Relaxed structures: Co2MnGa

The amount of As in Co2MnGa was varied, by putting it in place of one Mn atom in cells of 32 and 16 atoms. In each cell the atoms and the lattice relaxed.

As substituting for Mn in Co2MnGa (Fm-3m), 12.5% As, spin-polarized, relaxed in PBEsol:
{"group": "Fm-3m", "cell": {"a": 11.298}, "sites": [["As", "4a", 0, 0, 0], ["Co", "32f", 0.1225, 0.1225, 0.1225], ["Co", "32f", 0.1258, 0.1258, 0.3742], ["Ga", "8c", 0.25, 0.25, 0.25], ["Ga", "24e", 0, 0, 0.2568], ["Mn", "4b", 0, 0, 0.5], ["Mn", "24d", 0, 0.25, 0.25]]}

As substituting for Mn in Co2MnGa (Fm-3m), 12.5% As, spin-polarized, relaxed in r2SCAN:
{"group": "Fm-3m", "cell": {"a": 11.403}, "sites": [["As", "4a", 0, 0, 0], ["Co", "32f", 0.1217, 0.1217, 0.1217], ["Co", "32f", 0.1256, 0.1256, 0.3744], ["Ga", "8c", 0.25, 0.25, 0.25], ["Ga", "24e", 0, 0, 0.2574], ["Mn", "4b", 0, 0, 0.5], ["Mn", "24d", 0, 0.25, 0.25]]}

As substituting for Mn in Co2MnGa (Fm-3m), 25% As, spin-polarized, relaxed in PBEsol:
{"group": "Pm-3m", "cell": {"a": 5.664}, "sites": [["As", "1a", 0, 0, 0], ["Co", "8g", 0.2466, 0.2466, 0.2466], ["Ga", "1b", 0.5, 0.5, 0.5], ["Ga", "3d", 0, 0, 0.5], ["Mn", "3c", 0, 0.5, 0.5]]}

As substituting for Mn in Co2MnGa (Fm-3m), 25% As, spin-polarized, relaxed in r2SCAN:
{"group": "Pm-3m", "cell": {"a": 5.724}, "sites": [["As", "1a", 0, 0, 0], ["Co", "8g", 0.2441, 0.2441, 0.2441], ["Ga", "1b", 0.5, 0.5, 0.5], ["Ga", "3d", 0, 0, 0.5], ["Mn", "3c", 0, 0.5, 0.5]]}

As substituting for Mn in Co2MnGa (Fm-3m), 25% As, spin-polarized, relaxed in HSE06 (doubtful):
{"group": "Pm-3m", "cell": {"a": 5.94}, "sites": [["As", "1a", 0, 0, 0], ["Co", "8g", 0.2447, 0.2447, 0.2447], ["Ga", "1b", 0.5, 0.5, 0.5], ["Ga", "3d", 0, 0, 0.5], ["Mn", "3c", 0, 0.5, 0.5]]}
